Nb4NiP (P4/mcc)

The starting structure is Materials Project mp-1103609.

VASP relaxed the atoms and the lattice in PBE, with PBE PAW potentials (P, Ni_pv, Nb_pv), a 520 eV cutoff, Gaussian smearing of 0.1 eV and 4×4×5 k-points along the computed cell's own vectors. The spins are collinear and spin–orbit coupling is left out, so no moment has an orbital part. An atom's moment is the part within a sphere round it, so the atoms' moments needn't add up to the cell's.

Computing times, on virtual CPUs of a shared Intel Xeon server
Method | k-points | Work | Runs | Total CPU time
PBE (VASP) | 4×4×5 | 1 cell of 12 atoms, relaxed | 7 | 4.4 h
A total includes any relaxation, mostly from another method's geometry, and further runs for band edges, spin states, other properties or references, whose cells and meshes can differ.

The PBE formation energy is against the pure elements, each relaxed by the same method, and has no fitted corrections. In a test on known compounds, such values lay typically 0.05 eV per atom from measured enthalpies, and over 0.18 in one case of ten. It doesn't show whether the crystal is stable against other compounds.

Net spin moment of the 12-atom cell: PBE gives 0.00 μB
Formation energy: PBE gives −0.452 eV/atom
Volume: PBE gives 15.86 Å³ per atom

In PBE the state given has no atom with a moment of 0.1 μB or more, and no gap or one of under 0.1 eV. Its spins started with sizes of 1.5 μB on Ni. The crystal was first relaxed from a start with parallel spins, and two other patterns of signs were then tried at that geometry. Both ended with much the same moments as the first. An order that wasn't tried may lie lower. The relaxation kept the symmetry of the atoms and their starting spins. Any distortions of under 0.02 Å were then averaged out.

The crystal is tetragonal, P4/mcc (No. 124), with a = 6.164 Å, c = 5.011 Å. These and the sites are of the conventional cell, and the computed one has 12 atoms.

Element | Site | Position | Spin moment in PBE (μB)
P | 2c | 1/2, 1/2, 1/4 | 0.00
Ni | 2a | 0, 0, 1/4 | 0.00
Nb | 8m | 0.3396, 0.1630, 0 | 0.00